Trigonal Cd3Zn5S4Se4 from first principles

The starting structure is that of ZnS (P6_3mc), with 3/8 of the Zn replaced by Cd and 1/2 of the S replaced by Se in one ordered arrangement.

How was it computed?
HSE06: hybrid DFT (our DFT code), gave the structure
r2SCAN: meta-GGA DFT (our DFT code), relaxed for itself
PBEsol+U: plane-wave DFT (VASP; U = 5 eV on Zn d), at the HSE06 geometry

Computing times, on virtual CPUs of a shared Intel Xeon server
Method | k-points | One run
HSE06 (our DFT code) | 8×8×1 | 2.3 min on 6 CPUs
r2SCAN (our DFT code) | 8×8×1 | 2.7 min on 1 CPU
PBEsol+U (VASP) | 8×8×1 | not given
GLLB-SC (GPAW) | 8×8×1 | not given
DD-PBE0 (VASP) | 4×4×1 | not given
One run is the wall time to compute the 16-atom cell from scratch, at fixed geometry with those k-points, plus any analysis of its bands, orbitals and charges, which differs between methods. One run of DD-PBE0 (VASP) leaves out the run for its permittivity.

The formation energy's elemental references include the S8 molecule.

Where are the atoms?
The crystal is trigonal (P3m1). Its primitive cell in POSCAR format:
Cd3Zn5S4Se4
1.0
4.0383 0 0
-2.0191 3.4972 0
0 0 26.7074
S Zn Se Cd
4 5 4 3
Direct
0.6667 0.3333 0.977
0.3333 0.6667 0.2317
0.6667 0.3333 0.3461
0.6667 0.3333 0.7055
0 0 0.0027
0.6667 0.3333 0.2581
0.3333 0.6667 0.3716
0 0 0.4948
0.6667 0.3333 0.6179
0 0 0.587
0.3333 0.6667 0.8396
0.3333 0.6667 0.464
0 0 0.0947
0.3333 0.6667 0.7407
0.3333 0.6667 0.1369
0.6667 0.3333 0.8821

What does the calculation predict?
Band gap (eV): HSE06 gives 1.75, r2SCAN gives 1.25, PBEsol+U gives 0.71
Formation energy (eV/atom): HSE06 gives −0.828, r2SCAN gives −0.831
Volume per atom (Å³): HSE06 gives 23.57, r2SCAN gives 23.24
Harmonic-mean electron mass (m_e): HSE06 gives 0.160, r2SCAN gives 0.151

In HSE06 the gap is direct. TASK in the program GPAW has no result, as it didn't converge within the allowed steps.

What is known of its stability?
At 0 K, PBEsol in our DFT code finds no imaginary vibration at the zone centre.